Relaxed structures: VW3

The crystal structure of VW3 was changed from Fm-3m to P4/mmm or Immm. The composition was held, and the atoms and the lattice relaxed within each structure's symmetry.

VW3 (Fm-3m), relaxed in SOGGA (VASP):
{"group": "Fm-3m", "cell": {"a": 6.205}, "sites": [["V", "4a", 0, 0, 0], ["W", "4b", 0, 0, 0.5], ["W", "8c", 0.25, 0.25, 0.25]]}

VW3 (Fm-3m), relaxed in WC (GPAW):
{"group": "Fm-3m", "cell": {"a": 6.226}, "sites": [["V", "4a", 0, 0, 0], ["W", "4b", 0, 0, 0.5], ["W", "8c", 0.25, 0.25, 0.25]]}

VW3 (Fm-3m), relaxed in r2SCAN+D3(BJ) (our DFT code):
{"group": "Fm-3m", "cell": {"a": 6.22}, "sites": [["V", "4a", 0, 0, 0], ["W", "4b", 0, 0, 0.5], ["W", "8c", 0.25, 0.25, 0.25]]}

VW3 (P4/mmm), relaxed in r2SCAN+D3(BJ) (our DFT code):
{"group": "P4/mmm", "cell": {"a": 4.395, "c": 3.115}, "sites": [["V", "1a", 0, 0, 0], ["W", "1c", 0.5, 0.5, 0], ["W", "2e", 0, 0.5, 0.5]]}

VW3 (Immm), relaxed in SOGGA (VASP):
{"group": "Immm", "cell": {"a": 3.105, "b": 4.393, "c": 8.756}, "sites": [["V", "2a", 0, 0, 0], ["W", "2c", 0, 0, 0.5], ["W", "4j", 0, 0.5, 0.2514]]}

VW3 (Immm), relaxed in WC (GPAW):
{"group": "Immm", "cell": {"a": 3.116, "b": 4.408, "c": 8.786}, "sites": [["V", "2a", 0, 0, 0], ["W", "2c", 0, 0, 0.5], ["W", "4j", 0, 0.5, 0.2512]]}

VW3 (Immm), relaxed in r2SCAN+D3(BJ) (our DFT code):
{"group": "Immm", "cell": {"a": 3.112, "b": 4.403, "c": 8.776}, "sites": [["V", "2a", 0, 0, 0], ["W", "2c", 0, 0, 0.5], ["W", "4j", 0, 0.5, 0.2512]]}
